Relaxed structures: Rh2Ga2Ge

One point defect at a time was put into Rh2Ga2Ge: Ge vacancy; Rh-on-Ge antisite; H interstitial. The perfect cell has 30 atoms. Its lattice was held, and the atoms relaxed.

A neutral Ge vacancy in Rh2Ga2Ge (P-3m1), 30-atom cell, relaxed in r2SCAN:
{"group": "P-31m", "cell": {"a": 7.167, "c": 10.444}, "sites": [["Ga", "6k", 0, 0.3225, 0.8212], ["Ga", "6k", 0, 0.3368, 0.3138], ["Ge", "1b", 0, 0, 0.5], ["Ge", "2c", "1/3", "2/3", 0], ["Ge", "2d", "1/3", "2/3", 0.5], ["Rh", "6k", 0, 0.3334, 0.5755], ["Rh", "6k", 0, 0.3373, 0.0762]]}

A neutral Ge vacancy in Rh2Ga2Ge (P-3m1), 30-atom cell, relaxed in PBEsol:
{"group": "P-31m", "cell": {"a": 7.158, "c": 10.399}, "sites": [["Ga", "6k", 0, 0.3219, 0.8215], ["Ga", "6k", 0, 0.3374, 0.3139], ["Ge", "1b", 0, 0, 0.5], ["Ge", "2c", "1/3", "2/3", 0], ["Ge", "2d", "1/3", "2/3", 0.5], ["Rh", "6k", 0, 0.3332, 0.5759], ["Rh", "6k", 0, 0.3365, 0.0747]]}

A neutral Rh-on-Ge antisite in Rh2Ga2Ge (P-3m1), 30-atom cell, relaxed in r2SCAN:
{"group": "P-31m", "cell": {"a": 7.167, "c": 10.444}, "sites": [["Ga", "6k", 0, 0.3057, 0.8198], ["Ga", "6k", 0, 0.3421, 0.316], ["Ge", "1b", 0, 0, 0.5], ["Ge", "2c", "1/3", "2/3", 0], ["Ge", "2d", "1/3", "2/3", 0.5], ["Rh", "1a", 0, 0, 0], ["Rh", "6k", 0, 0.3334, 0.5764], ["Rh", "6k", 0, 0.3483, 0.0781]]}

A neutral Rh-on-Ge antisite in Rh2Ga2Ge (P-3m1), 30-atom cell, relaxed in PBEsol:
{"group": "P-31m", "cell": {"a": 7.158, "c": 10.399}, "sites": [["Ga", "6k", 0, 0.3049, 0.8204], ["Ga", "6k", 0, 0.3425, 0.3161], ["Ge", "1b", 0, 0, 0.5], ["Ge", "2c", "1/3", "2/3", 0], ["Ge", "2d", "1/3", "2/3", 0.5], ["Rh", "1a", 0, 0, 0], ["Rh", "6k", 0, 0.3331, 0.5769], ["Rh", "6k", 0, 0.3476, 0.0768]]}

A neutral H interstitial in Rh2Ga2Ge (P-3m1), 30-atom cell, relaxed in r2SCAN:
31
Lattice="0 7.1668 0 -6.2066 -3.5834 0 0 0 10.4444" pbc="T T T"
Ge -6.189 3.585 0.033
Ge -2.061 3.567 0.033
Ge -4.16 0.013 0.069
Rh -0.005 2.348 0.819
Rh -4.105 2.413 0.819
Rh -2.111 -1.17 0.903
Ga -0.053 4.808 1.891
Ga -4.137 -2.382 1.987
Ga -2.074 1.19 1.987
Ga 0 2.258 3.345
Ga -4.024 2.454 3.345
Ga -2.075 -1.191 3.384
H -4.942 0.464 3.422
Rh -6.055 1.107 4.337
Rh -2.032 1.207 4.55
Rh -4.13 4.74 4.55
Ge -6.16 3.561 5.276
Ge -2.026 3.554 5.276
Ge -4.039 -0.057 5.49
Rh -1.919 5.886 5.984
Rh -6.164 -1.159 6.099
Rh -4.147 2.334 6.099
Ga -6.182 1.18 7.243
Ga -2.004 1.184 7.202
Ga -4.096 4.727 7.202
Ga -2.054 5.964 8.542
Ga -6.179 -1.196 8.598
Ga -4.122 2.366 8.598
Rh -4.091 -2.36 9.69
Rh -2.071 1.139 9.69
Rh -0.035 4.798 9.761

A neutral H interstitial in Rh2Ga2Ge (P-3m1), 30-atom cell, relaxed in PBEsol:
31
Lattice="0 7.1581 0 -6.1991 -3.5791 0 0 0 10.3993" pbc="T T T"
Ge -6.187 3.58 0.036
Ge -2.061 3.568 0.036
Ge -4.144 0.007 0.063
Rh -4.117 2.398 0.825
Rh -0.003 2.367 0.825
Rh -2.085 -1.182 0.861
Ga -0.044 4.797 1.893
Ga -4.129 -2.378 1.968
Ga -2.072 1.186 1.968
Ga 0 2.259 3.337
Ga -4.023 2.449 3.337
Ga -2.07 -1.191 3.362
H -4.95 0.472 3.433
Rh -6.075 1.121 4.367
Rh -2.032 1.186 4.517
Rh -4.109 4.746 4.517
Ge -6.15 3.551 5.248
Ge -2.017 3.551 5.248
Ge -4.046 -0.05 5.462
Rh -1.94 5.892 5.985
Rh -6.158 -1.187 6.052
Rh -4.117 2.348 6.052
Ga -6.171 1.177 7.186
Ga -2.002 1.179 7.173
Ga -4.089 4.723 7.173
Ga -2.055 5.959 8.525
Ga -6.17 -1.196 8.555
Ga -4.116 2.362 8.555
Rh -4.106 -2.371 9.668
Rh -2.066 1.163 9.668
Rh -0.015 4.781 9.693
